Relaxed structures: V4PS8

In V4PS8, one V atom in 8 was replaced by Cr or In. All runs used one cell of 26 atoms, in which the atoms and the lattice relaxed.

V4PS8 (F-43m), spin-polarized, relaxed in PBEsol:
{"group": "F-43m", "cell": {"a": 9.438}, "sites": [["P", "4a", 0, 0, 0], ["S", "16e", 0.132, 0.132, 0.632], ["S", "16e", 0.1375, 0.1375, 0.1375], ["V", "16e", 0.1032, 0.1032, 0.3968]]}

Cr substituting for V in V4PS8 (F-43m), 1 in 8, spin-polarized, relaxed in PBEsol:
26
Lattice="0.0896 4.6691 -4.6691 0 4.753 4.753 9.4267 0.0897 -0.0897" pbc="T T T"
V 3.781 3.736 -3.736
S 6.023 3.498 -3.498
S 1.301 3.45 -3.45
S 3.559 5.947 -3.446
S 8.212 6.058 -3.405
S 1.403 1.289 -1.289
S 5.966 1.295 -1.295
S 3.456 3.34 -1.298
S 8.245 3.508 -1.284
S 6.143 6.086 -1.333
S 8.212 8.158 -1.305
S 1.35 5.93 -1.177
S 3.559 8.199 -1.194
Cr 3.789 0.958 -0.958
V 1.036 3.714 -0.957
V 8.557 5.723 -0.97
P 9.388 0.133 -0.133
P 4.701 4.814 -0.061
V 5.677 1.067 0.914
V 8.471 3.823 0.93
V 1.036 5.71 1.039
S 5.959 3.559 1.194
S 8.245 6.037 1.245
S 1.271 3.476 1.277
S 3.456 6.051 1.413
V 5.677 3.839 3.686

In substituting for V in V4PS8 (F-43m), 1 in 8, spin-polarized, relaxed in PBEsol:
26
Lattice="-0.2753 4.987 -4.987 0 4.682 4.682 9.6103 -0.2745 0.2745" pbc="T T T"
V 3.665 3.831 -3.831
V 5.589 5.69 -3.768
S 3.354 6.071 -3.602
S 5.854 3.479 -3.479
S 1.274 3.427 -3.427
S 0.996 6.151 -1.469
S 0.908 1.44 -1.44
S 3.271 3.768 -1.396
S 3.354 8.284 -1.389
S 5.882 5.96 -1.278
In 3.561 1.155 -1.155
S 8.164 3.392 -1.116
V 0.794 3.911 -1.112
S 6.124 1.018 -1.018
V 5.589 8.45 -1.008
V 8.407 5.612 -0.93
P 0.055 0.013 -0.013
P 4.661 4.673 0.009
V 0.794 5.794 0.771
S 3.271 6.078 0.914
S 1.145 3.579 1.103
V 8.525 3.551 1.131
S 8.164 5.798 1.29
S 8.356 1.008 1.468
S 6.297 3.026 1.656
S 8.356 3.214 3.674
